Crystal record: HfSiGe2 (Pmn21)

This crystal was modelled from SnSiGe2 (Pmn21; itself made from SiGe by substitution) by replacing Sn by Hf.

Structure relaxed by PBE in a DFT program.

Computing times, on virtual CPUs of a shared Intel Xeon (Granite Rapids) server
Method | k-points | One run
PBE | 8×4×6 | 2.3 min on 1 CPU
HSE06 | 5×2×3 | 2.6 min on 2 CPUs
One run is the wall time to compute the 8-atom cell from scratch, at fixed geometry with those k-points, plus any analysis of its bands, orbitals and charges, which differs between methods.

An atom moved by 1.0 Å as the cell relaxed, so its bonds may not be those that it was built with. The cell's proportions changed by 61% as it relaxed. A machine-learned potential finds that this structure, once disturbed, distorts and gains at least 96 meV per atom.

Orthorhombic, Pmn21 (No. 31), with a = 3.881 Å, b = 9.566 Å, c = 4.193 Å
Si 2a (0, 0.847, 0.927)
Ge 2a (0, 0.090, 0.069), 2a (0, 0.642, 0.261)
Hf 2a (0, 0.358, 0.242)

Hf has 6 Ge at 2.67 to 2.92 and 2 Si at 2.87 Å.

Property | PBE
Formation energy (eV/atom) | 0.007
Volume per atom (Å³) | 19.46
Bulk modulus (GPa) | 78
Shear modulus (GPa) | 23
Debye temperature from elasticity (K) | 220

It has no band gap in PBE. The machine-learned potential MACE-MPA-0 has no result, as it relaxes the crystal to another structure.

At 0 K, PBE finds no imaginary vibration at the zone centre.